Relaxed structures: BaIr2B2

In BaIr2B2, every Ir atom was replaced by Rh or Pt. Each began in the structure of BaIr2B2, and the atoms and the lattice relaxed within its symmetry.

BaIr2B2 (I4/mmm), relaxed in vdW-DF-cx (VASP):
{"group": "I4/mmm", "cell": {"a": 3.931, "c": 11.213}, "sites": [["B", "4e", 0, 0, 0.3219], ["Ba", "2a", 0, 0, 0], ["Ir", "4d", 0, 0.5, 0.25]]}

BaIr2B2 (I4/mmm), relaxed in MS-PBEl (VASP):
{"group": "I4/mmm", "cell": {"a": 3.924, "c": 11.48}, "sites": [["B", "4e", 0, 0, 0.3192], ["Ba", "2a", 0, 0, 0], ["Ir", "4d", 0, 0.5, 0.25]]}

BaIr2B2 (I4/mmm), relaxed in LDA (SIESTA):
{"group": "I4/mmm", "cell": {"a": 3.891, "c": 11.154}, "sites": [["B", "4e", 0, 0, 0.3218], ["Ba", "2a", 0, 0, 0], ["Ir", "4d", 0, 0.5, 0.25]]}

BaRh2B2 (I4/mmm), relaxed in PBEsol (GPAW):
{"group": "I4/mmm", "cell": {"a": 3.891, "c": 11.307}, "sites": [["B", "4e", 0, 0, 0.3189], ["Ba", "2a", 0, 0, 0], ["Rh", "4d", 0, 0.5, 0.25]]}

BaRh2B2 (I4/mmm), relaxed in MS-PBEl (VASP):
{"group": "I4/mmm", "cell": {"a": 3.913, "c": 11.454}, "sites": [["B", "4e", 0, 0, 0.3175], ["Ba", "2a", 0, 0, 0], ["Rh", "4d", 0, 0.5, 0.25]]}

BaRh2B2 (I4/mmm), relaxed in LDA (SIESTA):
{"group": "I4/mmm", "cell": {"a": 3.862, "c": 11.123}, "sites": [["B", "4e", 0, 0, 0.3212], ["Ba", "2a", 0, 0, 0], ["Rh", "4d", 0, 0.5, 0.25]]}

BaPt2B2 (I4/mmm), relaxed in PBEsol (GPAW):
{"group": "I4/mmm", "cell": {"a": 3.797, "c": 11.985}, "sites": [["B", "4e", 0, 0, 0.3407], ["Ba", "2a", 0, 0, 0], ["Pt", "4d", 0, 0.5, 0.25]]}

BaPt2B2 (I4/mmm), relaxed in vdW-DF-cx (VASP):
{"group": "I4/mmm", "cell": {"a": 3.808, "c": 11.884}, "sites": [["B", "4e", 0, 0, 0.3429], ["Ba", "2a", 0, 0, 0], ["Pt", "4d", 0, 0.5, 0.25]]}

BaPt2B2 (I4/mmm), relaxed in MS-PBEl (VASP):
{"group": "I4/mmm", "cell": {"a": 3.799, "c": 12.216}, "sites": [["B", "4e", 0, 0, 0.3395], ["Ba", "2a", 0, 0, 0], ["Pt", "4d", 0, 0.5, 0.25]]}

BaPt2B2 (I4/mmm), relaxed in LDA (SIESTA):
{"group": "I4/mmm", "cell": {"a": 3.782, "c": 11.754}, "sites": [["B", "4e", 0, 0, 0.3422], ["Ba", "2a", 0, 0, 0], ["Pt", "4d", 0, 0.5, 0.25]]}
